Relaxed structures: BaSnO3

In BaSnO3 at 10 GPa, every Ba atom was replaced by Zn, Cd or Pb. Each began in the structure of BaSnO3, and the atoms and the lattice relaxed at 10 GPa within its symmetry.

BaSnO3 (R-3), at 10 GPa, relaxed in vdW-DF2 (VASP):
{"group": "R-3", "cell": {"a": 5.75, "c": 16.633}, "sites": [["Ba", "6c", 0, 0, 0.126], ["O", "18f", 0.0114, 0.5863, 0.9257], ["Sn", "6c", 0, 0, 0.3413]]}

ZnSnO3 (R-3), at 10 GPa, relaxed in HSE06 (VASP):
{"group": "R-3", "cell": {"a": 5.234, "c": 13.745}, "sites": [["O", "18f", 0.0075, 0.7024, 0.2513], ["Sn", "6c", 0, 0, 0.3516], ["Zn", "6c", 0, 0, 0.1358]]}

ZnSnO3 (R-3), at 10 GPa, relaxed in PBEsol (Quantum ESPRESSO):
{"group": "R-3", "cell": {"a": 5.245, "c": 13.622}, "sites": [["O", "18f", 0.0053, 0.3031, 0.25], ["Sn", "6c", 0, 0, 0.3527], ["Zn", "6c", 0, 0, 0.1348]]}

ZnSnO3 (R-3), at 10 GPa, relaxed in r2SCAN (VASP):
{"group": "R-3", "cell": {"a": 5.243, "c": 13.699}, "sites": [["O", "18f", 0.0058, 0.7017, 0.2507], ["Sn", "6c", 0, 0, 0.352], ["Zn", "6c", 0, 0, 0.1357]]}

ZnSnO3 (R-3), at 10 GPa, relaxed in vdW-DF2 (VASP):
{"group": "R-3", "cell": {"a": 5.387, "c": 14.036}, "sites": [["O", "18f", 0.006, 0.7017, 0.2508], ["Sn", "6c", 0, 0, 0.3525], ["Zn", "6c", 0, 0, 0.1327]]}

CdSnO3 (R-3), at 10 GPa, relaxed in HSE06 (VASP):
{"group": "R-3", "cell": {"a": 5.406, "c": 14.595}, "sites": [["Cd", "6c", 0, 0, 0.1329], ["O", "18f", 0.0206, 0.3859, 0.9224], ["Sn", "6c", 0, 0, 0.3468]]}

CdSnO3 (R-3), at 10 GPa, relaxed in PBEsol (Quantum ESPRESSO):
{"group": "R-3", "cell": {"a": 5.422, "c": 14.348}, "sites": [["Cd", "6c", 0, 0, 0.1301], ["O", "18f", 0.0222, 0.3875, 0.9205], ["Sn", "6c", 0, 0, 0.3477]]}

CdSnO3 (R-3), at 10 GPa, relaxed in r2SCAN (VASP):
{"group": "R-3", "cell": {"a": 5.426, "c": 14.522}, "sites": [["Cd", "6c", 0, 0, 0.1321], ["O", "18f", 0.0212, 0.3868, 0.9217], ["Sn", "6c", 0, 0, 0.3471]]}

CdSnO3 (R-3), at 10 GPa, relaxed in vdW-DF2 (VASP):
{"group": "R-3", "cell": {"a": 5.569, "c": 14.836}, "sites": [["Cd", "6c", 0, 0, 0.131], ["O", "18f", 0.0222, 0.6356, 0.9216], ["Sn", "6c", 0, 0, 0.3483]]}

PbSnO3 (R-3), at 10 GPa, relaxed in HSE06 (VASP):
{"group": "R-3", "cell": {"a": 5.396, "c": 17.27}, "sites": [["O", "18f", 0.0048, 0.3725, 0.9349], ["Pb", "6c", 0, 0, 0.1281], ["Sn", "6c", 0, 0, 0.3366]]}

PbSnO3 (R-3), at 10 GPa, relaxed in PBEsol (Quantum ESPRESSO):
{"group": "R-3", "cell": {"a": 5.471, "c": 16.441}, "sites": [["O", "18f", 0.0098, 0.6217, 0.9299], ["Pb", "6c", 0, 0, 0.1313], ["Sn", "6c", 0, 0, 0.3395]]}

PbSnO3 (R-3), at 10 GPa, relaxed in r2SCAN (VASP):
{"group": "R-3", "cell": {"a": 5.437, "c": 16.97}, "sites": [["O", "18f", 0.0066, 0.3787, 0.933], ["Pb", "6c", 0, 0, 0.13], ["Sn", "6c", 0, 0, 0.3377]]}

PbSnO3 (R-3), at 10 GPa, relaxed in vdW-DF2 (VASP) (doubtful: it relaxed to a cell whose proportions differ from the given one's by over 8%):
{"group": "R-3", "cell": {"a": 5.646, "c": 16.676}, "sites": [["O", "18f", 0.0117, 0.6195, 0.9294], ["Pb", "6c", 0, 0, 0.1306], ["Sn", "6c", 0, 0, 0.3412]]}
